Relaxed structures: InGaAlAs3

In InGaAlAs3, a fraction x of the As atoms was replaced by Sb. Every composition used one cell of 12 atoms with 6 of these sites, and the atoms and the lattice relaxed.

InGaAlAs3 (Cc), relaxed in HSE06 (our DFT code):
{"group": "Cc", "cell": {"a": 7.124, "b": 12.353, "c": 7.121, "beta": 109.43}, "sites": [["Al", "4a", 0.2502, 0.0831, 0.5001], ["As", "4a", 0.1141, 0.4076, 0.1114], ["As", "4a", 0.1185, 0.2404, 0.6304], ["As", "4a", 0.1421, 0.0816, 0.1326], ["Ga", "4a", 0.2496, 0.2463, 0.0001], ["In", "4a", 0.2504, 0.4142, 0.5004]]}

InGaAlAs3 (Cc), relaxed in r2SCAN+D3(BJ)-ATM (our DFT code):
{"group": "Cc", "cell": {"a": 7.089, "b": 12.293, "c": 7.086, "beta": 109.43}, "sites": [["Al", "4a", 0.2501, 0.0833, 0.5], ["As", "4a", 0.114, 0.407, 0.111], ["As", "4a", 0.118, 0.2402, 0.6307], ["As", "4a", 0.1428, 0.0815, 0.1326], ["Ga", "4a", 0.2495, 0.246, 0], ["In", "4a", 0.2506, 0.4143, 0.5007]]}

In2Ga2Al2SbAs5 (P1), relaxed in PBEsol (our DFT code):
12
Lattice="3.5862 -6.2264 0.0064 3.6088 6.2394 -0.0017 -2.3938 -0.0087 6.7838" pbc="T T T"
Al 5.389 -1.032 0.008
In 1.802 1.081 0.004
Sb 1.85 -3.233 2.516
As 5.294 -1.031 2.49
As 1.85 1.167 2.631
In 0.548 -0.955 3.415
Al 4.141 0.918 3.435
Ga 0.708 3.17 3.429
As 4.103 0.994 5.899
As 0.674 3.232 5.896
As 0.646 -1.131 6.023
Ga 3.014 3.079 6.679

In2Ga2Al2SbAs5 (P1), relaxed in r2SCAN (our DFT code):
12
Lattice="3.5944 -6.242 0.0082 3.6181 6.2557 -0.0006 -2.397 -0.0093 6.798" pbc="T T T"
Al 5.401 -1.035 0.01
In 1.806 1.083 0.004
Sb 1.856 -3.242 2.523
As 5.304 -1.029 2.498
As 1.859 1.172 2.64
In 0.55 -0.959 3.423
Al 4.151 0.923 3.443
Ga 0.713 3.179 3.436
As 4.111 0.993 5.91
As 0.679 3.243 5.909
As 0.653 -1.137 6.039
Ga 3.026 3.086 6.695

In2Ga2Al2SbAs5 (P1), relaxed in LDA (CP2K):
12
Lattice="3.5601 -6.1818 0.006 3.5816 6.1942 -0.0016 -2.3764 -0.0083 6.7344" pbc="T T T"
Al 5.351 -1.027 0.008
In 1.788 1.07 0.003
Sb 1.835 -3.208 2.498
As 5.252 -1.019 2.471
As 1.84 1.16 2.613
In 0.544 -0.949 3.389
Al 4.114 0.918 3.408
Ga 0.699 3.148 3.403
As 4.07 0.984 5.853
As 0.667 3.209 5.853
As 0.644 -1.125 5.981
Ga 2.992 3.055 6.635

InGaAlSb2As (Cc), relaxed in PBEsol (our DFT code):
{"group": "Cc", "cell": {"a": 7.48, "b": 12.941, "c": 7.436, "beta": 109.27}, "sites": [["Al", "4a", 0.2605, 0.4257, 0.0142], ["As", "4a", 0.3595, 0.4213, 0.3693], ["Ga", "4a", 0.2541, 0.2637, 0.4935], ["In", "4a", 0.2337, 0.0852, 0.991], ["Sb", "4a", 0.3818, 0.2614, 0.8702], ["Sb", "4a", 0.3853, 0.0938, 0.3869]]}

InGaAlSb2As (Cc), relaxed in r2SCAN (our DFT code):
{"group": "Cc", "cell": {"a": 7.509, "b": 12.989, "c": 7.459, "beta": 109.24}, "sites": [["Al", "4a", 0.2603, 0.4258, 0.014], ["As", "4a", 0.3591, 0.4215, 0.369], ["Ga", "4a", 0.2545, 0.2637, 0.4935], ["In", "4a", 0.2335, 0.0852, 0.991], ["Sb", "4a", 0.3821, 0.2615, 0.8703], ["Sb", "4a", 0.3856, 0.0939, 0.3871]]}

InGaAlSb2As (Cc), relaxed in r2SCAN+D3(BJ)-ATM (our DFT code):
{"group": "Cc", "cell": {"a": 7.478, "b": 12.936, "c": 7.428, "beta": 109.24}, "sites": [["Al", "4a", 0.2604, 0.4257, 0.0142], ["As", "4a", 0.359, 0.4216, 0.369], ["Ga", "4a", 0.2544, 0.2638, 0.4935], ["In", "4a", 0.2335, 0.0852, 0.9908], ["Sb", "4a", 0.3821, 0.2615, 0.8704], ["Sb", "4a", 0.3857, 0.094, 0.3871]]}

InGaAlSb2As (Cc), relaxed in LDA (CP2K):
{"group": "Cc", "cell": {"a": 7.419, "b": 12.835, "c": 7.379, "beta": 109.29}, "sites": [["Al", "4a", 0.2604, 0.4253, 0.0136], ["As", "4a", 0.3591, 0.4214, 0.3689], ["Ga", "4a", 0.2543, 0.2633, 0.494], ["In", "4a", 0.2339, 0.0851, 0.9912], ["Sb", "4a", 0.3819, 0.2612, 0.8704], ["Sb", "4a", 0.3855, 0.0938, 0.3868]]}

In2Ga2Al2Sb5As (P1), relaxed in PBEsol (our DFT code):
12
Lattice="3.7829 -6.553 0.006 3.7876 6.5557 0.0027 -2.5153 -0.0027 7.1208" pbc="T T T"
Al 5.671 -1.088 0.153
Sb 1.957 -3.395 2.634
As 5.588 -1.084 2.645
Sb 1.934 1.221 2.758
Ga 4.462 -3.118 3.538
In 0.54 -1.115 3.518
Al 4.475 0.964 3.527
Sb 4.318 1.042 6.191
Sb 0.698 3.42 6.195
Sb 0.684 -1.204 6.317
In -0.626 1.13 7.099
Ga 3.165 3.225 7.11

In2Ga2Al2Sb5As (P1), relaxed in r2SCAN (our DFT code):
12
Lattice="3.7985 -6.5794 0.0071 3.804 6.5825 0.0039 -2.5237 -0.0028 7.1468" pbc="T T T"
Al 5.693 -1.092 0.154
Sb 1.966 -3.411 2.645
As 5.607 -1.084 2.652
Sb 1.945 1.227 2.77
In 0.541 -1.12 3.531
Al 4.493 0.968 3.541
Ga 4.484 -3.129 3.552
Sb 4.339 1.045 6.216
Sb 0.705 3.436 6.221
Sb 0.69 -1.21 6.342
In -0.626 1.134 7.126
Ga 3.183 3.238 7.138

In2Ga2Al2Sb5As (P1), relaxed in LDA (CP2K):
12
Lattice="3.7508 -6.498 0.0058 3.7553 6.5006 0.0029 -2.4938 -0.0024 7.0612" pbc="T T T"
Al 5.625 -1.081 0.145
Sb 1.938 -3.366 2.613
As 5.536 -1.072 2.619
Sb 1.919 1.21 2.735
Ga 4.422 -3.096 3.51
In 0.534 -1.104 3.489
Al 4.435 0.962 3.501
Sb 4.283 1.033 6.14
Sb 0.693 3.39 6.145
Sb 0.681 -1.194 6.263
In -0.619 1.118 7.041
Ga 3.14 3.199 7.052

InGaAlSb3 (Cc), relaxed in HSE06 (our DFT code):
{"group": "Cc", "cell": {"a": 7.691, "b": 13.331, "c": 7.689, "beta": 109.46}, "sites": [["Al", "4a", 0.25, 0.0833, 0.5001], ["Ga", "4a", 0.2498, 0.2468, 0.0001], ["In", "4a", 0.2503, 0.4146, 0.5003], ["Sb", "4a", 0.1165, 0.4086, 0.1134], ["Sb", "4a", 0.1191, 0.2422, 0.6303], ["Sb", "4a", 0.1393, 0.0824, 0.1308]]}
